Relaxed structures: InAlPAs

In InAlPAs, one In atom in 7 was replaced by Zn, Sn or Hg. All runs used one cell of 28 atoms, in which the atoms and the lattice relaxed.

Zn substituting for In in InAlPAs (R3m), 1 in 7, relaxed in PBEsol (GPAW):
{"group": "R3", "cell": {"a": 10.721, "c": 19.934}, "sites": [["Al", "3a", 0, 0, 0.5022], ["Al", "9b", 0.0463, 0.2329, 0.1679], ["Al", "9b", 0.1438, 0.7139, 0.5041], ["As", "3a", 0, 0, 0.1217], ["As", "9b", 0.0477, 0.2387, 0.7959], ["As", "9b", 0.1418, 0.7142, 0.1301], ["In", "9b", 0.0528, 0.2429, 0.6644], ["In", "9b", 0.14, 0.7163, 0.9985], ["P", "3a", 0, 0, 0.6203], ["P", "9b", 0.0488, 0.238, 0.2864], ["P", "9b", 0.1543, 0.7106, 0.6219], ["Zn", "3a", 0, 0, 0.9982]]}

Sn substituting for In in InAlPAs (R3m), 1 in 7, relaxed in PBEsol (GPAW):
{"group": "R3", "cell": {"a": 10.789, "c": 20.145}, "sites": [["Al", "3a", 0, 0, 0.5024], ["Al", "9b", 0.0491, 0.2404, 0.1696], ["Al", "9b", 0.1438, 0.7142, 0.501], ["As", "3a", 0, 0, 0.1329], ["As", "9b", 0.048, 0.2389, 0.7963], ["As", "9b", 0.1425, 0.7135, 0.1296], ["In", "9b", 0.0468, 0.2377, 0.6656], ["In", "9b", 0.1454, 0.7164, 0.9986], ["P", "3a", 0, 0, 0.6198], ["P", "9b", 0.0498, 0.2392, 0.2863], ["P", "9b", 0.1421, 0.7143, 0.6183], ["Sn", "3a", 0, 0, 0.9987]]}

Hg substituting for In in InAlPAs (R3m), 1 in 7, relaxed in PBEsol (GPAW):
{"group": "R3", "cell": {"a": 10.784, "c": 20.039}, "sites": [["Al", "3a", 0, 0, 0.5018], ["Al", "9b", 0.0469, 0.2361, 0.169], ["Al", "9b", 0.1424, 0.7149, 0.5024], ["As", "3a", 0, 0, 0.1297], ["As", "9b", 0.0482, 0.2383, 0.7964], ["As", "9b", 0.1435, 0.7153, 0.1291], ["Hg", "3a", 0, 0, 0.9993], ["In", "9b", 0.0502, 0.2396, 0.6653], ["In", "9b", 0.1416, 0.7141, 0.998], ["P", "3a", 0, 0, 0.6198], ["P", "9b", 0.0474, 0.2391, 0.2869], ["P", "9b", 0.1435, 0.7138, 0.6195]]}
